Relaxed structures: CdCN2

In CdCN2, a fraction x of the Cd atoms was replaced by Ba. Every composition used one cell of 12 atoms with 3 of these sites, and the atoms and the lattice relaxed.

CdCN2 (C2/m), relaxed in MS0 (VASP):
{"group": "C2/m", "cell": {"a": 6.21, "b": 3.585, "c": 5.264, "beta": 113.22}, "sites": [["C", "2d", 0, 0.5, 0.5], ["Cd", "2a", 0, 0, 0], ["N", "4i", 0.0844, 0.5, 0.754]]}

CdCN2 (C2/m), relaxed in BLYP (SIESTA):
{"group": "C2/m", "cell": {"a": 6.36, "b": 3.674, "c": 5.369, "beta": 113.24}, "sites": [["C", "2d", 0, 0.5, 0.5], ["Cd", "2a", 0, 0, 0], ["N", "4i", 0.0856, 0.5, 0.7567]]}

BaCd2C3N6 (C2/m), relaxed in MS0 (VASP):
{"group": "C2/m", "cell": {"a": 6.551, "b": 11.369, "c": 5.418, "beta": 114.68}, "sites": [["Ba", "2a", 0, 0, 0], ["C", "2d", 0, 0.5, 0.5], ["C", "4h", 0, 0.1904, 0.5], ["Cd", "4g", 0, 0.3341, 0], ["N", "4i", 0.0315, 0.5, 0.7404], ["N", "8j", 0.0979, 0.189, 0.749]]}

BaCd2C3N6 (C2/m), relaxed in BLYP (SIESTA):
{"group": "C2/m", "cell": {"a": 6.729, "b": 11.645, "c": 5.518, "beta": 114.58}, "sites": [["Ba", "2a", 0, 0, 0], ["C", "2d", 0, 0.5, 0.5], ["C", "4h", 0, 0.1895, 0.5], ["Cd", "4g", 0, 0.334, 0], ["N", "4i", 0.0368, 0.5, 0.7449], ["N", "8j", 0.0988, 0.1882, 0.7518]]}

Ba2CdC3N6 (C2/m), relaxed in BLYP (SIESTA):
{"group": "C2/m", "cell": {"a": 7.211, "b": 12.423, "c": 5.652, "beta": 116.29}, "sites": [["Ba", "4g", 0, 0.1676, 0], ["C", "2c", 0, 0, 0.5], ["C", "4h", 0, 0.3552, 0.5], ["Cd", "2b", 0, 0.5, 0], ["N", "4i", 0.1095, 0, 0.7482], ["N", "8j", 0.062, 0.3527, 0.7479]]}
